Relaxed structures: Ag3AsO3

Biaxial strain was applied to Ag3AsO3 in the (0001) plane. Positive strain is tensile. Indices refer to the conventional cell of the ordered crystal (R3c). The atoms and the rest of the lattice relaxed, so that the only stress is the imposed one.

Ag3AsO3 (R3c), -2% biaxial strain in the (0001) plane, relaxed in PBEsol (VASP):
{"group": "R3c", "cell": {"a": 7.844, "c": 10.651}, "sites": [["Ag", "18b", 0.0001, 0.2072, 0.6642], ["As", "6a", 0, 0, 0.3876], ["O", "18b", 0.1029, 0.545, 0.1338]]}

Ag3AsO3 (R3c), -1% biaxial strain in the (0001) plane, relaxed in PBEsol (VASP):
{"group": "R3c", "cell": {"a": 7.924, "c": 10.528}, "sites": [["Ag", "18b", 0.1285, 0.4583, 0.3312], ["As", "6a", 0, 0, 0.3871], ["O", "18b", 0.1046, 0.5486, 0.1337]]}

Ag3AsO3 (R3c), +1% biaxial strain in the (0001) plane, relaxed in PBEsol (VASP):
{"group": "R3c", "cell": {"a": 8.084, "c": 10.304}, "sites": [["Ag", "18b", 0.1326, 0.4551, 0.3317], ["As", "6a", 0, 0, 0.3862], ["O", "18b", 0.108, 0.5536, 0.1335]]}

Ag3AsO3 (R3c), +2% biaxial strain in the (0001) plane, relaxed in PBEsol (VASP):
{"group": "R3c", "cell": {"a": 8.164, "c": 10.2}, "sites": [["Ag", "18b", 0.1344, 0.4528, 0.3317], ["As", "6a", 0, 0, 0.3858], ["O", "18b", 0.1099, 0.5549, 0.1336]]}

Ag3AsO3 (R3c), +2% biaxial strain in the (0001) plane, other dimensions held, relaxed in PBEsol (VASP):
{"group": "R3c", "cell": {"a": 8.164, "c": 10.413}, "sites": [["Ag", "18b", 0.1336, 0.452, 0.3306], ["As", "6a", 0, 0, 0.3879], ["O", "18b", 0.1063, 0.2237, 0.4673]]}
